Relaxed structures: BiVC2

In BiVC2, every V atom was replaced by Nb or Ta. Each began in the structure of BiVC2, and the atoms and the lattice relaxed within its symmetry.

BiVC2 (P3m1), unstable to distortion according to a learned potential, relaxed in PBE+D3(BJ) (VASP):
{"group": "P3m1", "cell": {"a": 3.453, "c": 18.104}, "sites": [["Bi", "1a", 0, 0, 0.5494], ["Bi", "1b", "1/3", "2/3", 0.1371], ["Bi", "1c", "2/3", "1/3", 0.3266], ["C", "1a", 0, 0, 0.382], ["C", "1a", 0, 0, 0.8418], ["C", "1b", "1/3", "2/3", 0.727], ["C", "1b", "1/3", "2/3", 0.958], ["C", "1c", "2/3", "1/3", 0.1993], ["C", "1c", "2/3", "1/3", 0.6128], ["V", "1a", 0, 0, 0.9503], ["V", "1b", "1/3", "2/3", 0.843], ["V", "1c", "2/3", "1/3", 0.7188]]}

BiNbC2 (P3m1), unstable to distortion according to a learned potential, relaxed in PBE+D3(BJ) (VASP):
{"group": "P3m1", "cell": {"a": 3.587, "c": 18.617}, "sites": [["Bi", "1a", 0, 0, 0.5364], ["Bi", "1b", "1/3", "2/3", 0.144], ["Bi", "1c", "2/3", "1/3", 0.3263], ["C", "1a", 0, 0, 0.3778], ["C", "1a", 0, 0, 0.8509], ["C", "1b", "1/3", "2/3", 0.7259], ["C", "1b", "1/3", "2/3", 0.9707], ["C", "1c", "2/3", "1/3", 0.2022], ["C", "1c", "2/3", "1/3", 0.5949], ["Nb", "1a", 0, 0, 0.9648], ["Nb", "1b", "1/3", "2/3", 0.8475], ["Nb", "1c", "2/3", "1/3", 0.7047]]}

BiTaC2 (P3m1), unstable to distortion according to a learned potential, relaxed in PBE+D3(BJ) (VASP):
{"group": "P3m1", "cell": {"a": 3.588, "c": 18.695}, "sites": [["Bi", "1a", 0, 0, 0.536], ["Bi", "1b", "1/3", "2/3", 0.1453], ["Bi", "1c", "2/3", "1/3", 0.3267], ["C", "1a", 0, 0, 0.378], ["C", "1a", 0, 0, 0.852], ["C", "1b", "1/3", "2/3", 0.7263], ["C", "1b", "1/3", "2/3", 0.9711], ["C", "1c", "2/3", "1/3", 0.2033], ["C", "1c", "2/3", "1/3", 0.5945], ["Ta", "1a", 0, 0, 0.964], ["Ta", "1b", "1/3", "2/3", 0.8454], ["Ta", "1c", "2/3", "1/3", 0.7037]]}

BiTaC2 (P3m1), held on the lattice of BiVC2, relaxed in PBE+D3(BJ) (VASP):
{"group": "P3m1", "cell": {"a": 3.453, "c": 18.107}, "sites": [["Bi", "1a", 0, 0, 0.5256], ["Bi", "1b", "1/3", "2/3", 0.1403], ["Bi", "1c", "2/3", "1/3", 0.3267], ["C", "1a", 0, 0, 0.3826], ["C", "1a", 0, 0, 0.8582], ["C", "1b", "1/3", "2/3", 0.727], ["C", "1b", "1/3", "2/3", 0.9804], ["C", "1c", "2/3", "1/3", 0.2018], ["C", "1c", "2/3", "1/3", 0.5871], ["Ta", "1a", 0, 0, 0.9722], ["Ta", "1b", "1/3", "2/3", 0.846], ["Ta", "1c", "2/3", "1/3", 0.6984]]}
